Relaxed structures: RhPdNi2Ge2

In RhPdNi2Ge2, a fraction x of the Pd atoms was replaced by Au. Every composition used one cell of 12 atoms with 2 of these sites, and the atoms and the lattice relaxed.

RhPdNi2Ge2 (P4mm), relaxed in SOGGA (VASP):
{"group": "P4mm", "cell": {"a": 3.522, "c": 6.225}, "sites": [["Ge", "1a", 0, 0, 0.2512], ["Ge", "1b", 0.5, 0.5, 0.7488], ["Ni", "2c", 0, 0.5, 0.0002], ["Pd", "1a", 0, 0, 0.6416], ["Rh", "1b", 0.5, 0.5, 0.3589]]}

Rh2PdAuNi4Ge4 (I4mm), relaxed in PBEsol (our DFT code):
{"group": "I4mm", "cell": {"a": 5.057, "c": 12.434}, "sites": [["Au", "2a", 0, 0, 0.3184], ["Ge", "2a", 0, 0, 0.12], ["Ge", "2a", 0, 0, 0.6273], ["Ge", "4b", 0, 0.5, 0.3761], ["Ni", "8c", 0.2483, 0.2483, 0.5002], ["Pd", "2a", 0, 0, 0.8223], ["Rh", "4b", 0, 0.5, 0.1799]]}

Rh2PdAuNi4Ge4 (I4mm), relaxed in SOGGA (VASP):
{"group": "I4mm", "cell": {"a": 5.036, "c": 12.412}, "sites": [["Au", "2a", 0, 0, 0.3186], ["Ge", "2a", 0, 0, 0.1203], ["Ge", "2a", 0, 0, 0.6274], ["Ge", "4b", 0, 0.5, 0.3759], ["Ni", "8c", 0.2483, 0.2483, 0.5002], ["Pd", "2a", 0, 0, 0.8224], ["Rh", "4b", 0, 0.5, 0.1798]]}

Rh2PdAuNi4Ge4 (I4mm), relaxed in HSE06 (our DFT code):
{"group": "I4mm", "cell": {"a": 5.053, "c": 12.493}, "sites": [["Au", "2a", 0, 0, 0.3173], ["Ge", "2a", 0, 0, 0.1187], ["Ge", "2a", 0, 0, 0.6269], ["Ge", "4b", 0, 0.5, 0.3771], ["Ni", "8c", 0.248, 0.248, 0.4999], ["Pd", "2a", 0, 0, 0.8214], ["Rh", "4b", 0, 0.5, 0.1814]]}

RhAuNi2Ge2 (P4mm), relaxed in r2SCAN (our DFT code):
{"group": "P4mm", "cell": {"a": 3.655, "c": 6.171}, "sites": [["Au", "1a", 0, 0, 0.6415], ["Ge", "1a", 0, 0, 0.2419], ["Ge", "1b", 0.5, 0.5, 0.7562], ["Ni", "2c", 0, 0.5, 0.0004], ["Rh", "1b", 0.5, 0.5, 0.3604]]}

RhAuNi2Ge2 (P4mm), relaxed in PBEsol (our DFT code):
{"group": "P4mm", "cell": {"a": 3.627, "c": 6.173}, "sites": [["Au", "1a", 0, 0, 0.6414], ["Ge", "1a", 0, 0, 0.2431], ["Ge", "1b", 0.5, 0.5, 0.7552], ["Ni", "2c", 0, 0.5, 0.0006], ["Rh", "1b", 0.5, 0.5, 0.36]]}
